Nb4VGe3 (I4/mcm)

The starting structure is a calculated one, made by putting other elements into a structure from the Materials Project or the Crystallography Open Database and relaxing it with the learned potential PET-OMat.

How was it computed?
The geometry is from r2SCAN (our DFT code, 500 eV cutoff) under symmetry constraints. Single-point runs followed with the hybrid HSE06 (our DFT code). Values from PBEsol (our DFT code) follow a separate relaxation.

Computing times, on virtual CPUs of a shared Intel Xeon server
Method | k-points | One run
r2SCAN (our DFT code) | 7×7×7 | 2.3 min on 2 CPUs
r2SCAN (VASP) | 7×7×7 | not given
PBEsol (our DFT code) | 7×7×7 | 83 s on 2 CPUs
r2SCAN (our DFT code, second run) | 7×7×7 | 2.5 min on 1 CPU
HSE06 (our DFT code) | 7×7×7 | 1.7 min on 16 CPUs
HSE12s (our DFT code) | 7×7×7 | 2.4 min on 16 CPUs
One run is the wall time to compute the 16-atom cell from scratch, at fixed geometry with those k-points, plus any analysis of its bands, orbitals and charges, which differs between methods.

HSE06 tends to make a metal's bands too wide and its moments too large, so a GGA is often nearer to measurement. The density of states is a broadened average over interpolated bands, and can be 20% or more from the value at the Fermi level itself.

What does the calculation predict?
Property | Method and value
Formation energy (eV/atom) | r2SCAN gives −0.545, PBEsol gives −0.557
Volume per atom (Å³) | r2SCAN gives 16.00, PBEsol gives 15.68
Bulk modulus (GPa) | PBEsol gives 197
Density of states within 0.4 eV of E_F (states/eV per atom) | r2SCAN gives 0.56, HSE06 gives 0.42, PBEsol gives 0.60
Shear modulus (GPa) | PBEsol gives 109

It has no band gap in r2SCAN, and the states at the Fermi level are mainly Nb d and V d. It has none in HSE06 or HSE12s either.

What is known of its stability?
At 0 K, PBEsol finds no imaginary vibration at the zone centre.

Where are the atoms?
The crystal is tetragonal (I4/mcm). Its primitive cell in POSCAR format:
Nb4VGe3
1.0
-5.0525 5.0525 2.5069
5.0525 -5.0525 2.5069
5.0525 5.0525 -2.5069
V Ge Nb
2 6 8
Direct
0.25 0.75 0.5
0.75 0.25 0.5
0.75 0.75 0
0.25 0.25 0
0.1579 0.6579 0.8157
0.8421 0.3421 0.1843
0.6579 0.8421 0.5
0.3421 0.1579 0.5
0.723 0.579 0.3019
0.277 0.421 0.6981
0.579 0.277 0.856
0.421 0.723 0.144
0.777 0.079 0.856
0.223 0.921 0.144
0.921 0.777 0.6981
0.079 0.223 0.3019